Relaxed structures: MnCoSn4

In MnCoSn4, one Co atom in 4 was replaced by Fe, Ni or Rh. All runs used one cell of 24 atoms, in which the atoms and the lattice relaxed.

MnCoSn4 (C2/m), spin-polarized, relaxed in r2SCAN (doubtful):
{"group": "C2/m", "cell": {"a": 9.16, "b": 11.558, "c": 6.48, "beta": 134.96}, "sites": [["Co", "4g", 0, 0.2662, 0], ["Mn", "2a", 0, 0, 0], ["Mn", "2b", 0, 0.5, 0], ["Sn", "8j", 0.158, 0.1356, 0.825], ["Sn", "8j", 0.1672, 0.3645, 0.5091]]}

MnCoSn4 (C2/m), spin-polarized, relaxed in PBEsol:
{"group": "C2/m", "cell": {"a": 9.002, "b": 11.308, "c": 6.366, "beta": 134.99}, "sites": [["Co", "4g", 0, 0.2665, 0], ["Mn", "2a", 0, 0, 0], ["Mn", "2b", 0, 0.5, 0], ["Sn", "8j", 0.159, 0.1336, 0.8293], ["Sn", "8j", 0.1704, 0.3665, 0.5113]]}

Fe substituting for Co in MnCoSn4 (C2/m), 1 in 4, spin-polarized, relaxed in r2SCAN (doubtful):
24
Lattice="-3.249 3.2499 -5.7512 3.249 -3.2499 -5.7512 -6.5159 -6.5175 0" pbc="T T T"
Mn -3.258 -3.259 -11.499
Mn 0 0 -11.455
Sn -4.284 -5.482 -9.981
Sn -2.232 -1.035 -9.981
Co -3.258 -3.259 -8.833
Fe 0 0 -8.785
Sn -4.331 -7.558 -7.305
Sn -2.234 -5.421 -7.315
Sn -5.419 -4.326 -7.348
Sn -1.097 -2.192 -7.348
Sn -4.282 -1.096 -7.315
Sn -2.185 1.041 -7.305
Mn -3.258 -3.259 -5.764
Mn 0 0 -5.779
Sn -4.367 -7.524 -4.186
Sn -2.248 -5.408 -4.19
Sn -5.43 -4.346 -4.156
Sn -1.086 -2.171 -4.156
Sn -4.268 -1.11 -4.19
Sn -2.148 1.006 -4.186
Co -3.258 -3.259 -2.688
Co 0 0 -2.718
Sn -4.301 -5.487 -1.524
Sn -2.215 -1.031 -1.524

Fe substituting for Co in MnCoSn4 (C2/m), 1 in 4, spin-polarized, relaxed in PBEsol (doubtful):
24
Lattice="-3.1882 3.1887 -5.6403 3.1882 -3.1887 -5.6403 -6.3936 -6.3947 0" pbc="T T T"
Mn -3.197 -3.197 -11.274
Mn 0 0 -11.244
Sn -4.233 -5.36 -9.789
Sn -2.161 -1.035 -9.789
Co -3.197 -3.197 -8.628
Fe 0 0 -8.61
Sn -2.185 -5.304 -7.156
Sn -5.33 -4.263 -7.177
Sn -1.063 -2.132 -7.177
Sn -4.209 -1.09 -7.156
Sn -4.283 -7.413 -7.15
Sn -2.111 1.018 -7.15
Mn -3.197 -3.197 -5.661
Mn 0 0 -5.632
Sn -4.29 -7.405 -4.125
Sn -2.195 -5.299 -4.133
Sn -5.324 -4.26 -4.113
Sn -1.07 -2.135 -4.113
Sn -4.199 -1.096 -4.133
Sn -2.104 1.01 -4.125
Co -3.197 -3.197 -2.664
Co 0 0 -2.681
Sn -4.244 -5.361 -1.485
Sn -2.15 -1.034 -1.485

Ni substituting for Co in MnCoSn4 (C2/m), 1 in 4, spin-polarized, relaxed in r2SCAN (doubtful):
24
Lattice="-3.2386 3.2399 -5.8129 3.2386 -3.2399 -5.8129 -6.4913 -6.4938 0" pbc="T T T"
Mn -3.246 -3.247 -11.621
Sn -4.278 -5.462 -10.094
Sn -2.213 -1.032 -10.094
Co -3.246 -3.247 -8.96
Ni 0 0 -8.94
Sn -4.35 -7.498 -7.389
Sn -2.232 -5.38 -7.388
Sn -5.392 -4.318 -7.416
Sn -1.099 -2.176 -7.416
Sn -4.26 -1.114 -7.388
Sn -2.141 1.004 -7.389
Mn -3.246 -3.247 -5.792
Mn 0 0 -5.826
Sn -4.357 -7.501 -4.237
Sn -2.234 -5.388 -4.229
Sn -5.411 -4.336 -4.201
Sn -1.08 -2.157 -4.201
Sn -4.257 -1.106 -4.229
Sn -2.135 1.007 -4.237
Co -3.246 -3.247 -2.69
Co 0 0 -2.649
Sn -4.266 -5.45 -1.541
Sn -2.225 -1.044 -1.541
Mn 0 0 -0.042

Ni substituting for Co in MnCoSn4 (C2/m), 1 in 4, spin-polarized, relaxed in PBEsol:
24
Lattice="-3.18 3.18 -5.6887 3.18 -3.18 -5.6887 -6.3625 -6.3625 0" pbc="T T T"
Mn 0 0 -11.334
Sn -4.242 -5.335 -9.876
Sn -2.121 -1.027 -9.876
Co -3.181 -3.181 -8.719
Ni 0 0 -8.457
Sn -4.204 -7.44 -7.2
Sn -2.169 -5.275 -7.208
Sn -5.275 -4.201 -7.206
Sn -1.088 -2.162 -7.206
Sn -4.193 -1.088 -7.208
Sn -2.159 1.078 -7.2
Mn -3.181 -3.181 -5.681
Mn 0 0 -5.721
Sn -4.235 -7.407 -4.182
Sn -2.166 -5.271 -4.166
Sn -5.285 -4.221 -4.162
Sn -1.078 -2.141 -4.162
Sn -4.197 -1.092 -4.166
Sn -2.127 1.044 -4.182
Co 0 0 -2.92
Co -3.181 -3.181 -2.654
Sn -4.262 -5.348 -1.513
Sn -2.1 -1.014 -1.513
Mn -3.181 -3.181 -0.016

Rh substituting for Co in MnCoSn4 (C2/m), 1 in 4, spin-polarized, relaxed in r2SCAN (doubtful):
24
Lattice="-3.2525 3.2522 -5.7903 3.2525 -3.2522 -5.7903 -6.5236 -6.5231 0" pbc="T T T"
Sn -4.268 -5.474 -10.067
Sn -2.255 -1.049 -10.067
Co -3.262 -3.262 -8.916
Rh 0 0 -8.853
Sn -2.251 -5.409 -7.37
Sn -5.409 -4.324 -7.39
Sn -1.115 -2.199 -7.39
Sn -4.273 -1.114 -7.37
Sn -4.346 -7.526 -7.346
Sn -2.178 1.003 -7.346
Mn -3.262 -3.262 -5.769
Mn 0 0 -5.761
Sn -4.383 -7.511 -4.215
Sn -2.245 -5.424 -4.218
Sn -5.438 -4.342 -4.181
Sn -1.086 -2.182 -4.181
Sn -4.278 -1.099 -4.218
Sn -2.14 0.988 -4.215
Co -3.262 -3.262 -2.686
Co 0 0 -2.648
Sn -4.276 -5.487 -1.543
Sn -2.248 -1.036 -1.543
Mn 0 0 -0.076
Mn -3.262 -3.262 -0.021

Rh substituting for Co in MnCoSn4 (C2/m), 1 in 4, spin-polarized, relaxed in PBEsol:
24
Lattice="-3.1979 3.1981 -5.6818 3.1979 -3.1981 -5.6818 -6.4113 -6.4116 0" pbc="T T T"
Sn -4.215 -5.351 -9.889
Sn -2.196 -1.061 -9.889
Co -3.206 -3.206 -8.7
Rh 0 0 -8.66
Sn -4.275 -7.422 -7.181
Sn -2.198 -5.312 -7.209
Sn -5.314 -4.248 -7.207
Sn -1.097 -2.163 -7.207
Sn -4.214 -1.1 -7.209
Sn -2.136 1.011 -7.181
Mn -3.206 -3.206 -5.669
Mn 0 0 -5.652
Sn -4.324 -7.391 -4.158
Sn -2.196 -5.319 -4.16
Sn -4.215 -1.093 -4.16
Sn -2.087 0.979 -4.158
Sn -5.345 -4.263 -4.135
Sn -1.067 -2.149 -4.135
Co -3.206 -3.206 -2.671
Co 0 0 -2.649
Sn -4.226 -5.374 -1.513
Sn -2.185 -1.037 -1.513
Mn 0 0 -0.071
Mn -3.206 -3.206 -0.022
